ScYAl2N4 (P2/m)

This crystal was modelled from ScInAl2N4 (P2/m; itself made from ScN by substitution) by replacing In by Y.

Method
The geometry is from PBEsol (VASP, 520 eV cutoff) under symmetry constraints. Single-point runs followed with the hybrid HSE06 (VASP) and mBJ (VASP). Values from the machine-learned potential PET-MAD-S 1.6 follow a separate relaxation.

Computing times, on virtual CPUs of a shared server
Method | k-points | One run
PBEsol (VASP) | 5×8×5 | 3.3 min on 1 CPU
mBJ (VASP) | 5×8×5 | 16 min on 2 CPUs
HSE06 (VASP) | 3×5×3 | 6.4 min on 12 CPUs
PET-MAD-S 1.6 | n/a | under 1 s on 1 CPU
One run is the wall time to compute the 8-atom cell from scratch, at fixed geometry with those k-points, plus any analysis of its bands, orbitals and charges, which differs between methods.

Structure
The crystal is monoclinic (P2/m). Its primitive cell in extended XYZ format, in Å:
8
Lattice="5.3219 0 -0.0224 0 3.1171 0 -1.7953 0 5.0908" pbc="T T T"
N 0.113 0 3.81
N 0.999 1.559 1.359
N 2.527 1.559 3.709
N 3.414 0 1.258
Al 2.661 1.559 -0.011
Al 1.763 0 2.534
Sc -0.898 1.559 2.545
Y 0 0 0

Y has 6 N at 2.30 Å; Sc has 6 N at 2.24 to 2.25 Å; Al has 6 N at 2.09 to 2.15 Å.

Properties
Property | Method and value
Band gap (eV) | PBEsol gives 0.54, HSE06 gives 1.75, mBJ gives 1.60
Formation energy (eV/atom) | PBEsol gives −1.515, PET-MAD-S 1.6 gives −1.623
Volume per atom (Å³) | PBEsol gives 10.54, PET-MAD-S 1.6 gives 10.59
Bulk modulus (GPa) | PBEsol gives 214, PET-MAD-S 1.6 gives 203
Harmonic-mean electron mass (m_e) | mBJ gives 0.440
Harmonic-mean hole mass (m_e) | PBEsol gives 0.46, mBJ gives 0.56
Shear modulus (GPa) | PBEsol gives 129, PET-MAD-S 1.6 gives 137

In PBEsol the gap is nearly direct; the valence edge is mainly N p; the conduction edge is mainly Sc d and Y d.

Stability
At 0 K, PBEsol finds no imaginary vibration at the zone centre.